Relaxed structures: TiPdNiAl

In TiPdNiAl, every Al atom was replaced by Si, Ga or Sn. Each began in the structure of TiPdNiAl, and the atoms and the lattice relaxed within its symmetry.

TiPdNiAl (F-43m), relaxed in AM05 (VASP):
{"group": "F-43m", "cell": {"a": 6.016}, "sites": [["Al", "4b", 0, 0, 0.5], ["Ni", "4c", 0.25, 0.25, 0.25], ["Pd", "4d", 0.25, 0.25, 0.75], ["Ti", "4a", 0, 0, 0]]}

TiPdNiAl (F-43m), relaxed in OFR2 (VASP):
{"group": "F-43m", "cell": {"a": 6.023}, "sites": [["Al", "4b", 0, 0, 0.5], ["Ni", "4c", 0.25, 0.25, 0.25], ["Pd", "4d", 0.25, 0.25, 0.75], ["Ti", "4a", 0, 0, 0]]}

TiPdNiAl (F-43m), relaxed in r2SCAN+rVV10 (our DFT code):
{"group": "F-43m", "cell": {"a": 6.029}, "sites": [["Al", "4b", 0, 0, 0.5], ["Ni", "4c", 0.25, 0.25, 0.25], ["Pd", "4d", 0.25, 0.25, 0.75], ["Ti", "4a", 0, 0, 0]]}

TiPdNiSi (F-43m), unstable to distortion according to a learned potential, relaxed in PBEsol (our DFT code):
{"group": "F-43m", "cell": {"a": 5.944}, "sites": [["Ni", "4c", 0.25, 0.25, 0.25], ["Pd", "4d", 0.25, 0.25, 0.75], ["Si", "4b", 0, 0, 0.5], ["Ti", "4a", 0, 0, 0]]}

TiPdNiSi (F-43m), unstable to distortion according to a learned potential, relaxed in AM05 (VASP):
{"group": "F-43m", "cell": {"a": 5.935}, "sites": [["Ni", "4c", 0.25, 0.25, 0.25], ["Pd", "4d", 0.25, 0.25, 0.75], ["Si", "4b", 0, 0, 0.5], ["Ti", "4a", 0, 0, 0]]}

TiPdNiSi (F-43m), unstable to distortion according to a learned potential, relaxed in OFR2 (VASP):
{"group": "F-43m", "cell": {"a": 5.949}, "sites": [["Ni", "4c", 0.25, 0.25, 0.25], ["Pd", "4d", 0.25, 0.25, 0.75], ["Si", "4b", 0, 0, 0.5], ["Ti", "4a", 0, 0, 0]]}

TiPdNiSi (F-43m), unstable to distortion according to a learned potential, relaxed in r2SCAN+rVV10 (our DFT code):
{"group": "F-43m", "cell": {"a": 5.951}, "sites": [["Ni", "4c", 0.25, 0.25, 0.25], ["Pd", "4d", 0.25, 0.25, 0.75], ["Si", "4b", 0, 0, 0.5], ["Ti", "4a", 0, 0, 0]]}

TiPdNiGa (F-43m), relaxed in OFR2 (VASP):
{"group": "F-43m", "cell": {"a": 6.01}, "sites": [["Ga", "4b", 0, 0, 0.5], ["Ni", "4c", 0.25, 0.25, 0.25], ["Pd", "4d", 0.25, 0.25, 0.75], ["Ti", "4a", 0, 0, 0]]}

TiPdNiGa (F-43m), relaxed in r2SCAN+rVV10 (our DFT code):
{"group": "F-43m", "cell": {"a": 6.017}, "sites": [["Ga", "4b", 0, 0, 0.5], ["Ni", "4c", 0.25, 0.25, 0.25], ["Pd", "4d", 0.25, 0.25, 0.75], ["Ti", "4a", 0, 0, 0]]}

TiPdNiSn (F-43m), relaxed in AM05 (VASP):
{"group": "F-43m", "cell": {"a": 6.222}, "sites": [["Ni", "4c", 0.25, 0.25, 0.25], ["Pd", "4d", 0.25, 0.25, 0.75], ["Sn", "4b", 0, 0, 0.5], ["Ti", "4a", 0, 0, 0]]}

TiPdNiSn (F-43m), relaxed in OFR2 (VASP):
{"group": "F-43m", "cell": {"a": 6.235}, "sites": [["Ni", "4c", 0.25, 0.25, 0.25], ["Pd", "4d", 0.25, 0.25, 0.75], ["Sn", "4b", 0, 0, 0.5], ["Ti", "4a", 0, 0, 0]]}

TiPdNiGa (F-43m), held on the lattice of TiPdNiAl, spin-polarized, relaxed in r2SCAN (our DFT code):
{"group": "F-43m", "cell": {"a": 6.046}, "sites": [["Ga", "4b", 0, 0, 0.5], ["Ni", "4c", 0.25, 0.25, 0.25], ["Pd", "4d", 0.25, 0.25, 0.75], ["Ti", "4a", 0, 0, 0]]}

TiPdNiGa (F-43m), held on the lattice of TiPdNiAl, spin-polarized, relaxed in PBEsol (our DFT code):
{"group": "F-43m", "cell": {"a": 6.02}, "sites": [["Ga", "4b", 0, 0, 0.5], ["Ni", "4c", 0.25, 0.25, 0.25], ["Pd", "4d", 0.25, 0.25, 0.75], ["Ti", "4a", 0, 0, 0]]}

TiPdNiGa (F-43m), held on the lattice of TiPdNiAl, spin-polarized, relaxed in AM05 (VASP):
{"group": "F-43m", "cell": {"a": 6.016}, "sites": [["Ga", "4b", 0, 0, 0.5], ["Ni", "4c", 0.25, 0.25, 0.25], ["Pd", "4d", 0.25, 0.25, 0.75], ["Ti", "4a", 0, 0, 0]]}

TiPdNiGa (F-43m), held on the lattice of TiPdNiAl, spin-polarized, relaxed in OFR2 (VASP):
{"group": "F-43m", "cell": {"a": 6.023}, "sites": [["Ga", "4b", 0, 0, 0.5], ["Ni", "4c", 0.25, 0.25, 0.25], ["Pd", "4d", 0.25, 0.25, 0.75], ["Ti", "4a", 0, 0, 0]]}

TiPdNiGa (F-43m), held on the lattice of TiPdNiAl, spin-polarized, relaxed in r2SCAN+rVV10 (our DFT code):
{"group": "F-43m", "cell": {"a": 6.029}, "sites": [["Ga", "4b", 0, 0, 0.5], ["Ni", "4c", 0.25, 0.25, 0.25], ["Pd", "4d", 0.25, 0.25, 0.75], ["Ti", "4a", 0, 0, 0]]}
